Computed properties of CI2Se4 (Pna21)

This crystal was modelled from CBr2Se4 (Pna21) by replacing Br by I.

How was it computed?
HSE06+D3: hybrid DFT (VASP), gave the structure
r2SCAN+D3(BJ): meta-GGA DFT (our DFT code), relaxed for itself
PET-OMat-S+D3(BJ): machine-learned potential, relaxed for itself

Computing times, on virtual CPUs of a shared AMD EPYC server
Method | k-points | One run
HSE06+D3 (VASP) | 1×4×2 | not given
r2SCAN+D3(BJ) (our DFT code) | 1×5×2 | 2.1 min on 4 CPUs
r2SCAN+rVV10 (our DFT code) | 1×5×2 | 38 s on 6 CPUs
DD-r2SCANH (VASP) | 1×3×1 | not given
PET-OMat-S+D3(BJ) | n/a | under 1 s on 1 CPU
One run is the wall time to compute the 28-atom cell from scratch, at fixed geometry with those k-points, plus any analysis of its bands, orbitals and charges, which differs between methods. One run of DD-r2SCANH (VASP) leaves out the run for its permittivity. Semilocal runs correct the energies, forces and stresses of HSE06+D3 (VASP) for a coarse k-mesh, and a single run's time leaves them out.

Spin-orbit coupling is left out of the properties listed below, though the crystal holds I. The formation energy's elemental references include diamond-cubic C and the I2 molecule. HSE06+D3 (VASP): In tests on layered crystals, this functional mostly had a layer's own lattice within 1%, but put the layers 2 to 3% too far apart. The HSE06+D3 k-mesh is coarse, which can put its gap about 0.05 eV off.

Where are the atoms?
{"space_group": "Pna21 (No. 33)", "abc_angstrom": [22.33, 4.545, 8.8], "angles": [90, 90, 90], "sites": [["C", "4a", 0.124, 0.4143, 0.7503], ["Se", "4a", 0.3018, 0.0905, 0.2364], ["Se", "4a", 0.1921, 0.6231, 0.0055], ["Se", "4a", 0.0992, 0.3917, 0.9481], ["Se", "4a", 0.0802, 0.2803, 0.5853], ["I", "4a", 0.0107, 0.888, 0.2634], ["I", "4a", 0.1751, 0.4647, 0.3933]]}

What does the calculation predict?
Property | Method and value
Band gap (eV) | HSE06+D3 gives 2.34, r2SCAN+D3(BJ) gives 1.65
Formation energy (eV/atom) | r2SCAN+D3(BJ) gives 0.119, PET-OMat-S+D3(BJ) gives 0.127
Volume per atom (Å³) | HSE06+D3 gives 31.90, r2SCAN+D3(BJ) gives 30.21, PET-OMat-S+D3(BJ) gives 29.34
Harmonic-mean electron mass (m_e) | r2SCAN+D3(BJ) gives 0.515

In HSE06+D3 the gap is indirect; the valence edge is mainly Se p and I p.

What is known of its stability?
At 0 K, PET-OMat-S+D3(BJ) finds a vibration that is very soft or unstable. In r2SCAN+D3(BJ) it is unstable against its elements.